Relaxed structures: Na3Bi

Films of Na3Bi with (110) faces were cut to different thicknesses. Each has the bulk's composition, and bare surfaces. The in-plane lattice was held at the bulk's, and all atoms relaxed.

The (110) surface of Na3Bi (Fm-3m), 8.1 Å film, relaxed in r2SCAN:
12
Lattice="5.3766 0 0 0 7.6037 0 0 0 18.3754" pbc="T T F"
Na 0 2.169 6.295
Na 0 5.434 6.295
Bi 2.688 3.802 6.537
Na 2.688 0 6.887
Bi 0 0 9.188
Na 2.688 2.052 9.188
Na 0 3.802 9.188
Na 2.688 5.551 9.188
Na 2.688 0 11.489
Bi 2.688 3.802 11.839
Na 0 2.169 12.08
Na 0 5.434 12.08

The (110) surface of Na3Bi (Fm-3m), 10.8 Å film, relaxed in r2SCAN:
16
Lattice="5.3766 0 0 0 7.6037 0 0 0 21.063" pbc="T T F"
Na 0 2.124 6.208
Na 0 5.479 6.208
Bi 2.688 3.802 6.685
Na 2.688 0 6.927
Na 0 3.802 8.848
Bi 0 0 8.91
Na 2.688 1.952 9.357
Na 2.688 5.652 9.357
Na 0 1.85 11.706
Na 0 5.754 11.706
Na 2.688 0 12.215
Bi 2.688 3.802 12.153
Na 0 3.802 14.136
Bi 0 0 14.378
Na 2.688 1.678 14.855
Na 2.688 5.926 14.855

The (110) surface of Na3Bi (Fm-3m), 13.4 Å film, relaxed in r2SCAN:
20
Lattice="5.3766 0 0 0 7.6037 0 0 0 23.7507" pbc="T T F"
Na 0 2.158 6.249
Na 0 5.446 6.249
Bi 2.688 3.802 6.607
Na 2.688 0 6.883
Bi 0 0 9.046
Na 0 3.802 9.016
Na 2.688 1.983 9.242
Na 2.688 5.62 9.242
Na 2.688 0 11.875
Na 0 1.959 11.875
Bi 2.688 3.802 11.875
Na 0 5.645 11.875
Na 2.688 1.983 14.509
Na 2.688 5.62 14.509
Bi 0 0 14.705
Na 0 3.802 14.735
Na 2.688 0 16.868
Bi 2.688 3.802 17.144
Na 0 2.158 17.502
Na 0 5.446 17.502

The (110) surface of Na3Bi (Fm-3m), 16.1 Å film, relaxed in r2SCAN:
24
Lattice="5.3766 0 0 0 7.6037 0 0 0 26.4384" pbc="T T F"
Na 0 2.132 6.157
Na 0 5.472 6.157
Bi 2.688 3.802 6.629
Na 2.688 0 6.881
Na 0 3.802 8.815
Bi 0 0 8.898
Na 2.688 1.949 9.303
Na 2.688 5.655 9.303
Na 0 1.883 11.673
Na 0 5.721 11.673
Bi 2.688 3.802 12.025
Na 2.688 0 12.229
Na 0 3.802 14.209
Bi 0 0 14.413
Na 2.688 1.919 14.765
Na 2.688 5.685 14.765
Na 0 1.853 17.135
Na 0 5.751 17.135
Bi 2.688 3.802 17.541
Na 2.688 0 17.624
Na 0 3.802 19.557
Bi 0 0 19.81
Na 2.688 1.67 20.281
Na 2.688 5.934 20.281
